Relaxed structures from a DFT study of a vacancy on As's site in GaAs (F-43m)

They can include metastable forms, forms that only their symmetry keeps from distorting, and reference structures, such as a clean host or a free molecule. Many lattices were held, and may come from another functional.

A supercell with the defect (31 As and 32 Ga atoms, charge +3), relaxed in r2SCAN:
63
Lattice="0 11.3437 0 -11.3437 0 0 0 0 11.3437" pbc="T T T"
Ga -5.634 0.001 0.004
Ga -2.874 2.829 0.004
Ga -11.34 5.707 0.004
Ga -8.512 8.467 0.004
As -4.253 1.416 1.417
As -1.443 4.279 1.376
As -9.925 7.088 1.417
As -4.253 7.088 1.417
As -7.062 9.898 1.376
As -7.062 4.279 1.458
As -1.443 9.898 1.458
Ga -2.874 0.002 2.832
Ga -5.633 2.829 2.832
Ga -8.512 5.708 2.832
Ga -11.339 8.467 2.832
Ga -2.856 5.69 2.855
Ga -5.651 8.485 2.855
Ga -0.297 3.131 3.134
Ga -8.21 11.044 3.133
As -1.443 1.376 4.279
As -7.062 1.457 4.279
As -9.884 4.279 4.279
As -4.256 4.258 4.258
As -7.083 7.085 4.258
As -1.422 7.092 4.258
As -9.965 9.898 4.279
As -4.249 9.919 4.258
Ga -11.34 0.001 5.71
Ga -8.512 2.829 5.71
Ga -2.856 2.852 5.692
Ga -5.666 5.675 5.678
Ga -0.019 5.69 5.692
Ga -8.489 8.485 5.692
Ga -2.841 8.499 5.678
Ga -5.651 11.322 5.692
As -9.925 1.416 7.089
As -4.253 1.416 7.089
As -7.083 4.258 7.086
As -1.422 4.258 7.092
As -9.925 7.088 7.089
As -4.253 7.088 7.089
As -7.083 9.919 7.092
As -1.422 9.919 7.086
Ga -8.512 0.002 8.469
Ga -11.339 2.829 8.47
Ga -5.651 2.852 8.488
Ga -8.489 5.69 8.487
Ga -2.841 5.675 8.502
Ga -5.666 8.5 8.502
Ga -0.019 8.485 8.488
Ga -2.856 11.322 8.488
As -7.063 1.376 9.899
As -1.443 1.457 9.899
As -9.965 4.279 9.898
As -4.249 4.258 9.92
As -7.083 7.092 9.919
As -1.422 7.085 9.92
As -9.884 9.898 9.899
As -4.256 9.919 9.92
Ga -8.21 3.131 11.047
Ga -0.297 11.043 11.046
Ga -5.652 5.69 11.325
Ga -2.856 8.485 11.325

A supercell with the defect (107 As and 108 Ga atoms, charge +3), relaxed in r2SCAN:
215
Lattice="0 17.0155 0 -17.0155 0 0 0 0 17.0155" pbc="T T T"
Ga -11.286 0.011 0.01
Ga -2.893 2.825 0.01
Ga -17.004 5.729 0.01
Ga -14.19 14.122 0.01
As -9.887 1.418 1.417
As -4.291 1.417 1.419
As -7.089 4.261 1.418
As -1.447 4.284 1.379
As -15.597 7.128 1.417
As -9.913 7.102 1.424
As -4.265 7.101 1.41
As -12.754 9.926 1.418
As -7.09 9.925 1.417
As -1.426 9.925 1.419
As -15.598 12.724 1.419
As -9.914 12.749 1.41
As -4.267 12.748 1.427
As -12.731 15.568 1.379
As -7.09 15.589 1.419
As -12.73 4.285 1.455
As -1.449 15.566 1.459
Ga -2.895 0.008 2.827
Ga -11.286 2.825 2.824
Ga -5.691 2.846 2.847
Ga -14.19 5.729 2.824
Ga -8.501 5.677 2.837
Ga -11.338 8.513 2.837
Ga -5.678 8.513 2.842
Ga -0.011 8.527 2.847
Ga -14.168 11.324 2.847
Ga -8.501 11.336 2.842
Ga -2.842 11.336 2.839
Ga -17.007 14.12 2.827
Ga -5.679 14.173 2.839
Ga -8.488 17.004 2.847
Ga -2.873 5.709 2.857
Ga -11.306 14.141 2.857
Ga -0.305 3.139 3.141
Ga -13.876 16.71 3.141
As -7.09 1.417 4.262
As -1.449 1.376 4.285
As -12.731 1.456 4.283
As -15.558 4.284 4.283
As -9.92 4.259 4.258
As -4.264 4.257 4.259
As -12.756 7.094 4.258
As -7.092 7.091 4.257
As -1.423 7.099 4.259
As -15.598 9.925 4.262
As -9.923 9.923 4.257
As -4.258 9.925 4.258
As -12.758 12.751 4.259
As -7.09 12.757 4.258
As -1.425 12.754 4.261
As -15.638 15.566 4.285
As -9.916 15.592 4.259
As -4.261 15.59 4.261
Ga -17.007 0.008 5.731
Ga -14.19 2.825 5.729
Ga -8.502 2.838 5.676
Ga -2.874 2.855 5.71
Ga -11.34 5.675 5.674
Ga -5.68 5.681 5.682
Ga -0.021 5.709 5.709
Ga -14.177 8.513 5.676
Ga -8.506 8.508 5.676
Ga -2.847 8.514 5.683
Ga -11.333 11.335 5.682
Ga -5.674 11.341 5.677
Ga -0.003 11.336 5.678
Ga -14.159 14.14 5.71
Ga -8.5 14.168 5.682
Ga -2.841 14.174 5.677
Ga -11.306 16.994 5.709
Ga -5.679 17.012 5.678
As -15.598 1.417 7.127
As -9.914 1.425 7.101
As -4.267 1.408 7.103
As -12.756 4.258 7.094
As -7.092 4.256 7.093
As -1.423 4.257 7.1
As -15.59 7.101 7.101
As -9.925 7.089 7.09
As -4.258 7.092 7.094
As -12.759 9.923 7.093
As -7.091 9.924 7.092
As -1.422 9.925 7.094
As -15.607 12.748 7.103
As -9.923 12.757 7.094
As -4.256 12.759 7.092
As -12.758 15.592 7.1
As -7.09 15.593 7.094
As -1.425 15.59 7.097
Ga -11.338 2.838 8.513
Ga -5.678 2.843 8.514
Ga -0.011 2.846 8.527
Ga -14.176 5.677 8.513
Ga -8.506 5.677 8.508
Ga -2.846 5.681 8.516
Ga -11.338 8.509 8.508
Ga -5.675 8.51 8.511
Ga -0.006 8.513 8.514
Ga -14.172 11.337 8.514
Ga -8.504 11.34 8.511
Ga -2.841 11.341 8.51
Ga -11.333 14.169 8.516
Ga -5.674 14.173 8.51
Ga -0.003 14.173 8.515
Ga -14.168 17.004 8.527
Ga -8.502 17.008 8.514
Ga -2.842 17.012 8.515
As -12.754 1.418 9.925
As -7.09 1.418 9.926
As -1.426 1.417 9.926
As -15.597 4.261 9.925
As -9.922 4.257 9.923
As -4.257 4.256 9.928
As -12.758 7.092 9.923
As -7.09 7.091 9.926
As -1.421 7.091 9.928
As -15.597 9.925 9.926
As -9.924 9.925 9.926
As -4.256 9.924 9.927
As -12.759 12.758 9.928
As -7.091 12.758 9.927
As -1.422 12.757 9.926
As -15.598 15.589 9.926
As -9.923 15.594 9.928
As -4.258 15.593 9.926
Ga -11.338 -0.001 11.337
Ga -14.167 2.848 11.323
Ga -8.5 2.844 11.336
Ga -2.84 2.838 11.338
Ga -11.331 5.683 11.334
Ga -5.672 5.677 11.342
Ga -0.001 5.677 11.337
Ga -14.17 8.515 11.336
Ga -8.503 8.511 11.339
Ga -2.84 8.508 11.342
Ga -11.338 11.342 11.342
Ga -5.675 11.34 11.34
Ga -0.006 11.336 11.337
Ga -14.177 14.175 11.338
Ga -8.506 14.174 11.342
Ga -2.846 14.168 11.336
Ga -5.678 17.008 11.338
Ga -0.011 17.004 11.324
As -15.597 1.418 12.723
As -9.913 1.411 12.749
As -4.265 1.425 12.75
As -12.755 4.259 12.75
As -15.603 7.102 12.749
As -15.59 12.749 12.75
As -7.087 4.257 12.758
As -1.422 4.259 12.756
As -9.921 7.094 12.757
As -4.254 7.089 12.761
As -12.758 9.927 12.758
As -7.09 9.925 12.76
As -1.421 9.923 12.759
As -9.925 12.761 12.761
As -4.258 12.757 12.759
As -12.756 15.593 12.756
As -7.092 15.594 12.759
As -1.423 15.592 12.752
Ga -14.189 0.011 14.122
Ga -17.004 2.825 14.122
Ga -11.304 2.859 14.14
Ga -14.156 5.711 14.14
Ga -0.021 14.141 14.142
Ga -2.873 16.994 14.142
Ga -8.501 -0.001 14.174
Ga -5.677 2.838 14.174
Ga -8.498 5.683 14.167
Ga -2.838 5.675 14.176
Ga -11.331 8.517 14.167
Ga -5.672 8.509 14.174
Ga -0.001 8.513 14.174
Ga -14.176 11.338 14.174
Ga -8.506 11.342 14.174
Ga -2.846 11.335 14.169
Ga -11.34 14.177 14.176
Ga -5.68 14.169 14.169
As -12.729 1.38 15.565
As -7.089 1.418 15.59
As -1.447 1.456 15.567
As -15.635 4.285 15.566
As -9.914 4.259 15.591
As -4.258 4.258 15.592
As -12.755 7.101 15.591
As -7.087 7.092 15.594
As -1.422 7.094 15.592
As -15.597 9.926 15.59
As -9.922 9.927 15.594
As -4.257 9.923 15.595
As -12.756 12.756 15.592
As -7.092 12.758 15.595
As -1.423 12.751 15.594
As -15.558 15.568 15.567
As -9.92 15.593 15.592
As -4.264 15.592 15.594
Ga -13.874 3.141 16.71
Ga -0.305 16.71 16.712
Ga -8.487 2.848 17.003
Ga -11.304 5.711 16.992
Ga -5.677 5.677 17.012
Ga -14.167 8.528 17.003
Ga -8.5 8.515 17.006
Ga -2.84 8.513 17.013
Ga -11.338 11.338 17.012
Ga -5.678 11.337 17.008
Ga -0.011 11.324 17.004
Ga -2.874 14.14 16.995
Ga -8.502 14.175 17.013
Ga -5.691 17.004 17.004

A supercell with the defect (31 As and 32 Ga atoms, charge +3), relaxed in HSE06 with r2SCAN's correction to the forces for the k-mesh:
63
Lattice="0 11.3332 0 -11.3332 0 0 0 0 11.3332" pbc="T T T"
Ga -5.628 0.002 0.003
Ga -2.872 2.827 0.004
Ga -11.329 5.703 0.003
Ga -8.504 8.458 0.004
As -4.25 1.415 1.416
As -1.445 4.277 1.374
As -9.916 7.081 1.416
As -4.249 7.082 1.415
As -7.054 9.886 1.374
As -7.053 4.277 1.457
As -1.445 9.886 1.457
Ga -2.872 0.002 2.829
Ga -5.628 2.828 2.829
Ga -8.503 5.703 2.829
Ga -11.329 8.459 2.829
Ga -2.854 5.686 2.851
Ga -5.645 8.476 2.851
Ga -0.306 3.138 3.14
Ga -8.193 11.024 3.14
As -1.445 1.374 4.278
As -7.054 1.457 4.278
As -9.874 4.277 4.278
As -4.252 4.253 4.255
As -7.077 7.079 4.255
As -1.421 7.085 4.254
As -9.957 9.886 4.278
As -4.246 9.91 4.254
Ga -11.329 0.002 5.705
Ga -8.504 2.827 5.706
Ga -2.854 2.848 5.688
Ga -5.66 5.67 5.672
Ga -0.018 5.686 5.688
Ga -8.482 8.476 5.688
Ga -2.838 8.492 5.672
Ga -5.645 11.313 5.688
As -9.916 1.415 7.083
As -4.249 1.415 7.082
As -7.077 4.254 7.08
As -1.421 4.253 7.085
As -9.915 7.082 7.082
As -4.249 7.082 7.083
As -7.077 9.909 7.085
As -1.421 9.91 7.08
Ga -8.503 0.002 8.461
Ga -11.329 2.827 8.461
Ga -5.645 2.848 8.479
Ga -8.482 5.686 8.478
Ga -2.838 5.67 8.494
Ga -5.66 8.492 8.494
Ga -0.017 8.476 8.479
Ga -2.854 11.313 8.478
As -7.054 1.374 9.887
As -1.444 1.457 9.887
As -9.956 4.277 9.887
As -4.246 4.254 9.91
As -7.077 7.084 9.91
As -1.421 7.079 9.911
As -9.874 9.886 9.887
As -4.251 9.91 9.911
Ga -8.193 3.138 11.027
Ga -0.307 11.024 11.027
Ga -5.645 5.685 11.315
Ga -2.854 8.476 11.316

A supercell with the defect (31 As and 32 Ga atoms, charge +3), relaxed in PBEsol with r2SCAN's correction to the forces for the k-mesh:
63
Lattice="0 11.3667 0 -11.3667 0 0 0 0 11.3667" pbc="T T T"
Ga -5.643 0.002 0.003
Ga -2.882 2.837 0.003
Ga -11.363 5.721 0.003
Ga -8.527 8.482 0.003
As -4.261 1.419 1.42
As -1.45 4.292 1.375
As -9.945 7.103 1.42
As -4.262 7.102 1.419
As -7.072 9.914 1.375
As -7.072 4.292 1.465
As -1.451 9.913 1.467
Ga -2.883 0 2.839
Ga -5.642 2.837 2.838
Ga -8.528 5.722 2.838
Ga -11.364 8.481 2.839
Ga -2.861 5.7 2.859
Ga -5.664 8.503 2.859
Ga -0.304 3.142 3.146
Ga -8.222 11.06 3.146
As -1.451 1.373 4.293
As -7.072 1.465 4.292
As -9.899 4.292 4.292
As -4.264 4.267 4.268
As -7.097 7.1 4.268
As -1.427 7.104 4.269
As -9.991 9.913 4.293
As -4.26 9.937 4.269
Ga -11.364 0 5.725
Ga -8.527 2.837 5.724
Ga -2.861 2.857 5.703
Ga -5.677 5.687 5.689
Ga -0.017 5.7 5.703
Ga -8.507 8.504 5.702
Ga -2.848 8.516 5.69
Ga -5.664 11.347 5.703
As -9.945 1.419 7.102
As -4.262 1.42 7.104
As -7.096 4.268 7.101
As -1.426 4.267 7.106
As -9.944 7.102 7.103
As -4.262 7.102 7.104
As -7.097 9.938 7.106
As -1.427 9.937 7.102
Ga -8.528 0.002 8.484
Ga -11.362 2.836 8.484
Ga -5.663 2.858 8.505
Ga -8.506 5.701 8.505
Ga -2.847 5.687 8.519
Ga -5.677 8.517 8.519
Ga -0.017 8.503 8.506
Ga -2.861 11.347 8.506
As -7.072 1.375 9.914
As -1.449 1.465 9.914
As -9.989 4.292 9.914
As -4.259 4.268 9.938
As -7.096 7.105 9.938
As -1.426 7.101 9.939
As -9.899 9.914 9.914
As -4.264 9.938 9.939
Ga -8.221 3.143 11.063
Ga -0.304 11.059 11.064
Ga -5.664 5.7 11.348
Ga -2.86 8.504 11.349
